Triclinic NaBaAgSnTeS3 from first principles

NaBaAgSnTeS3 was built from NaBaAgSnS4 (I-4) by replacing 25% of the S by Te in an ordered pattern.

How was it computed?
Structure relaxed by r2SCAN in our DFT code. Also run on that structure: the hybrid HSE06 (our DFT code) and TASK (VASP). Relaxed separately: PBEsol (our DFT code).

Computing times, on virtual CPUs of a shared AMD EPYC server
Method | k-points | One run
r2SCAN (our DFT code) | 5×5×5 | 3 min on 1 CPU
PBEsol (our DFT code) | 5×5×5 | 1.7 min on 1 CPU
SCAN (GPAW) | 5×5×5 | not given
TASK (VASP) | 5×5×5 | not given
HISS (our DFT code) | 3×3×3 | 82 s on 1 CPU
HSE06 (our DFT code) | 3×3×3 | 80 s on 1 CPU
One run is the wall time to compute the 8-atom cell from scratch, at fixed geometry with those k-points, plus any analysis of its bands, orbitals and charges, which differs between methods.

Spin-orbit coupling is left out of the properties listed below, though the crystal holds Te. The formation energy's elemental references include the S8 molecule. TASK is a meta-GGA for band gaps, whose exchange depends strongly on the kinetic energy density, with LDA correlation.

Where are the atoms?
Triclinic, P1 (No. 1), with a = 6.470 Å, b = 6.528 Å, c = 6.762 Å, α = 114.1°, β = 112.5°, γ = 98.9°
Na (0.900, 0.947, 0.998)
Te (0.399, 0.895, 0.092)
S (0.138, 0.234, 0.518), (0.799, 0.302, 0.901), (0.729, 0.622, 0.498)
Ag (0.524, 0.498, 0.001)
Sn (0.780, 0.277, 0.529)
Ba (0.230, 0.724, 0.464)

Ba has 5 S at 3.29 to 3.37 and 2 Te at 3.56 to 3.58 Å; Na has 3 S at 2.76 to 2.80 Å; Ag has 3 S at 2.49 to 2.79 and 1 Te at 2.73 Å.

What is known of its stability?
At 0 K, r2SCAN finds no imaginary vibration at the zone centre.

What does the calculation predict?
Property | Method and value
Band gap (eV) | r2SCAN gives 1.66, HSE06 gives 2.19, PBEsol gives 1.04, TASK gives 2.25
Formation energy (eV/atom) | r2SCAN gives −1.086, PBEsol gives −0.909
Volume per atom (Å³) | r2SCAN gives 28.02, PBEsol gives 26.78
Mean static permittivity | r2SCAN gives 12.4, PBEsol gives 13.4
Bulk modulus (GPa) | PBEsol gives 29
Harmonic-mean electron mass (m_e) | r2SCAN gives 0.328, PBEsol gives 0.274, TASK gives 0.961

In r2SCAN the gap is indirect.